Tetragonal Cs2RbMnF6 from first principles

The starting structure is that of Cs2RbPdF6 (I4/mmm), with Pd replaced by Mn.

VASP relaxed the atoms and the lattice in PBE+U, with PBE PAW potentials (F, Mn_pv, Rb_sv, Cs_sv), a 520 eV cutoff, Gaussian smearing of 0.05 eV, U = 3.9 eV on Mn d and 5×5×5 k-points along the computed cell's own vectors. r2SCAN was run once at that geometry, with no U, from the same starting spins. The spins are collinear and spin–orbit coupling is left out, so no moment has an orbital part. An atom's moment is the part within a sphere round it, so the atoms' moments needn't add up to the cell's. In a test, such moments on V to Ni lay typically 0.2 to 0.4 μB from measured ordered moments. In a test, a search of spin orders like the one below ended with antiparallel spins for three in four known antiferromagnets, and with parallel ones for seven in eight ferromagnets.

Computing times, on virtual CPUs of a shared Intel Xeon server
Method | k-points | Work | Runs | Total CPU time
PBE+U (VASP) | 5×5×5 | 1 cell of 10 atoms, relaxed | 6 | 4.7 h
r2SCAN (VASP) | 5×5×5 | 1 cell of 10 atoms, fixed geometry | 1 | 29 min
A total includes any relaxation, mostly from another method's geometry, and further runs for band edges, spin states, other properties or references, whose cells and meshes can differ.

The PBE+U formation energy is against the pure elements, each relaxed by the same method but with no U on Mn. It includes the fitted corrections of Wang et al. (2021) that the Materials Project uses: −0.462 eV for each F and −1.668 eV for each Mn. In a test on known compounds, such values lay typically 0.05 eV per atom from measured enthalpies, and over 0.18 in one case of ten. It doesn't show whether the crystal is stable against other compounds.

Net spin moment of the 10-atom cell: PBE+U gives 4.00 μB, r2SCAN gives 4.00 μB
Formation energy: PBE+U gives −2.989 eV/atom
Volume: PBE+U gives 20.74 Å³ per atom

In PBE+U the state given has parallel spins, and a gap at the computed k-points. Its spins started with sizes of 5 μB on Mn. The crystal was first relaxed from a start with parallel spins, and two other patterns of signs were then tried at that geometry. The first state is the one given. The nearest other had antiparallel spins that cancel, and lay within 1 meV per atom of Mn of it, above or below. So small a difference leaves the true order open. The relaxation kept the symmetry of the atoms and their starting spins. Any distortions of under 0.02 Å were then averaged out.

The crystal is tetragonal (I4/mmm). Its 10-atom cell in POSCAR format:
Cs2RbMnF6
1.0
-3.2698 3.2698 4.8486
3.2698 -3.2698 4.8486
3.2698 3.2698 -4.8486
F Mn Rb Cs
6 1 1 2
Direct
0.2063 0.2063 0.4126
0.7937 0.7937 0.5874
0.2063 0.7937 0
0.7937 0.2063 0
0.2198 0.2198 0
0.7802 0.7802 0
0 0 0
0.5 0.5 0
0.75 0.25 0.5
0.25 0.75 0.5

Spin moments in μB, in the same order of atoms:
PBE+U: 0.00 0.00 0.00 0.00 0.05 0.05 3.82 0.00 0.00 0.00
r2SCAN: 0.01 0.01 0.01 0.01 0.06 0.06 3.74 0.00 0.00 0.00